Hexagonal PrAuPb from first principles

This crystal was derived from PrAuGe (P63mc) by replacing Ge by Pb.

We optimised the atoms and lattice with plane-wave PBEsol in VASP, keeping the symmetry. We then ran the hybrid HSE06 (our DFT code) on the result.

Computing times, on virtual CPUs of a shared AMD EPYC server
Method | k-points | One run
PBEsol (VASP) | 9×9×5 | not given
r2SCAN (our DFT code) | 9×9×5 | 2.5 min on 2 CPUs
HSE06 (our DFT code) | 7×7×4 | 5.3 min on 8 CPUs
HSEsol (our DFT code) | 7×7×4 | 4 min on 8 CPUs
One run is the wall time to compute the 6-atom cell from scratch, at fixed geometry with those k-points, plus any analysis of its bands, orbitals and charges, which differs between methods.

PBEsol: Without U the 4f levels lie too near the Fermi level. HSE06: An open 4f shell can settle in one of several states, which need not be the lowest. HSE06 tends to make a metal's bands too wide and its moments too large, so a GGA is often nearer to measurement. The density of states is a broadened average over interpolated bands, and can be 20% or more from the value at the Fermi level itself. Bulk PrAuPb was computed with parallel spins. At its relaxed geometry under PBEsol, one antiparallel start ends within 15 meV per magnetic atom, so the true order is left open. The k-mesh alone can make changes of about 3% in the density of states, so its trend here is hardly resolved.

The crystal is hexagonal (P63mc). Its primitive cell in JSON:
{"lattice_angstrom": [[4.7964, 0.0, 0.0], [-2.3982, 4.1538, 0.0], [0.0, 0.0, 7.6073]], "species": ["Pb", "Pb", "Pr", "Pr", "Au", "Au"], "fractional": [[0.3333, 0.6667, 0.7952], [0.6667, 0.3333, 0.2952], [0.0, 0.0, 0.0168], [0.0, 0.0, 0.5168], [0.3333, 0.6667, 0.2001], [0.6667, 0.3333, 0.7001]]}

Property | PBEsol | HSE06
Formation energy (eV/atom) | −0.615 | n/a
Spin moment per atom (μB) | 0.72 | 0.68
Volume per atom (Å³) | 25.26 | n/a
Density of states at E_F (states/eV per atom) | 2.53 | 0.11

It has no band gap in PBEsol, and the states at the Fermi level are mainly Pr f. It has none in HSE06 or HSEsol either. All-electron LDA (VWN) in the program FLEUR disagrees on the density of states at E_F, giving 4.33 states/eV per atom. OptPBE-vdW in the program VASP disagrees on the volume per atom, giving 27.28 Å³. PBEsol in our DFT code has no result, as it didn't converge within the allowed steps.

At 0 K, the machine-learned potential PET-OMat-S finds no imaginary vibration in a supercell of 48 atoms.